Pb3HfMn2O9 (P-3m1)

This crystal was derived from Sr3HfMn2O9 (P-3m1) by replacing Sr by Pb.

How was it computed?
The geometry is from HSE06 (VASP, 520 eV cutoff) under symmetry constraints. Values from r2SCAN (VASP) follow a separate relaxation.

Computing times, on virtual CPUs of a shared Intel Xeon server
Method | k-points | One run
HSE06 (VASP) | 3×3×2 | not given
r2SCAN (VASP) | 5×5×4 | not given
rSCAN (VASP) | 5×5×4 | not given
TASK (VASP) | 5×5×4 | not given
SCAN0 (VASP) | 3×3×2 | not given
PBEsol+DMFT (w2dynamics) | 8×8×6 | 8.1 min on 8 CPUs
One run is the wall time to compute the 15-atom cell from scratch, at fixed geometry with those k-points, plus any analysis of its bands, orbitals and charges, which differs between methods. Semilocal runs correct the energies, forces and stresses of HSE06 (VASP) for a coarse k-mesh, and a single run's time leaves them out. DMFT's k-points and times are for primitive cells, which can have fewer atoms, and one run covers its bands and all the iterations of its loop.

Spin-orbit coupling is left out of the properties listed below, though the crystal holds Pb. The formation energy's elemental references include antiferromagnetic fcc Mn. The HSE06 k-mesh is coarse, which can put its gap about 0.1 eV off. Bulk Pb3HfMn2O9 was computed with one antiparallel order, which can lower its symmetry. At its relaxed geometry under PBEsol, the parallel order ends about 100 meV per magnetic atom higher, and no other order was tried.

Where are the atoms?
The crystal is trigonal (P-3m1). Its primitive cell in extended XYZ format, in Å:
15
Lattice="5.5236 0 0 -2.7618 4.7836 0 0 0 6.835" pbc="T T T"
O 0 4.783 0
O -1.381 2.392 0
O 1.381 2.392 0
O -1.33 3.957 4.641
O 4.091 0.827 2.194
O 0 1.654 4.641
O 2.762 3.13 2.194
O 1.33 3.957 4.641
O 1.432 0.827 2.194
Mn 0 3.189 5.682
Mn 2.762 1.595 1.153
Pb 0 0 6.835
Pb 0 3.189 2.041
Pb 2.762 1.595 4.793
Hf 0 0 3.417

What is known of its stability?
At 0 K, the machine-learned potential SevenNet-l3i5 finds it unstable, with imaginary vibration at the zone centre (down to 88i cm⁻¹).

What does the calculation predict?
Property | HSE06 | r2SCAN
Band gap (eV) | 2.35 | 1.57
Formation energy (eV/atom) | −1.790 | −2.085
Volume per atom (Å³) | 12.04 | 12.10
Harmonic-mean hole mass (m_e) | n/a | 0.59

PBEsol in the program VASP disagrees on the harmonic-mean hole mass, giving 0.95 m_e. SCAN0 typically makes a semiconductor's gap 0.7 eV too wide. The hybrid SCAN0 in the program VASP disagrees on the band gap, giving 3.46 eV. Dynamical mean-field theory (PBEsol+DMFT in w2dynamics; U = 6.8 eV and J = 0.76 eV on Mn d; a static U of 8 eV on O p) describes the paramagnet at 600 K. Such results depend on U and J, and a gap is typically 0.6 eV off. The paramagnet is an insulator, whose states are 32% Mn d just below the gap and 68% just above. It has a gap of about 1.6 eV and unscreened d moments of up to 2.9 μB.